Cubic IrCo2 from first principles

This crystal was built from RhCo2 (Fd-3m) by replacing Rh by Ir.

Method
PBEsol: plane-wave DFT (VASP), gave the structure
HSE06: hybrid DFT (VASP), at the PBEsol geometry
MACE-MPA-0: machine-learned potential, relaxed for itself

Computing times, on virtual CPUs of a shared Intel Xeon server
Method | k-points | One run
PBEsol (VASP) | 9×9×9 | not given
r2SCAN (GPAW) | 9×9×9 | 2.3 min on 8 CPUs
HSE06 (VASP) | 8×8×8 | not given
MACE-MPA-0 | n/a | under 1 s on 1 CPU
PBEsol+DMFT (w2dynamics) | 16×16×16 | not given
One run is the wall time to compute the 6-atom cell from scratch, at fixed geometry with those k-points, plus any analysis of its bands, orbitals and charges, which differs between methods. HSE06 (VASP) takes its exact exchange from every second k-point along each axis. DMFT's k-points and times are for primitive cells, which can have fewer atoms, and one run covers its bands and all the iterations of its loop.

HSE06 tends to make a metal's bands too wide and its moments too large, so a GGA is often nearer to measurement. Bulk IrCo2 was computed with parallel spins. At its relaxed geometry under PBEsol, one antiparallel start ends about 90 meV per magnetic atom higher, and no other order was tried.

Structure
The crystal is cubic (Fd-3m). Its primitive cell in extended XYZ format, in Å:
6
Lattice="0 3.2792 3.2792 3.2792 0 3.2792 3.2792 3.2792 0" pbc="T T T"
Co 4.099 4.099 4.099
Co 4.099 2.459 2.459
Co 2.459 2.459 4.099
Co 2.459 4.099 2.459
Ir 0 0 0
Ir 1.64 1.64 1.64

Properties
Property | Method and value
Formation energy (eV/atom) | PBEsol gives 0.130, MACE-MPA-0 gives 0.115
Spin moment per atom (μB) | PBEsol gives 1.48, HSE06 gives 1.64
Volume per atom (Å³) | PBEsol gives 11.75, MACE-MPA-0 gives 12.17
Bulk modulus (GPa) | PBEsol gives 273, MACE-MPA-0 gives 262

It has no band gap in PBEsol, and the states at the Fermi level are mainly Co d and Ir d. It has none in HSE06 either. Dynamical mean-field theory (PBEsol+DMFT in w2dynamics; U = 7.3 eV and J = 0.88 eV on Co d) describes the paramagnet at 600 K. Such results depend on U and J. The paramagnet is a Fermi liquid. It has a mass enhancement of 1.7 and no large unscreened d moment.

Stability
At 0 K, PBEsol finds no imaginary vibration at the zone centre. In PBEsol it is unstable against its elements.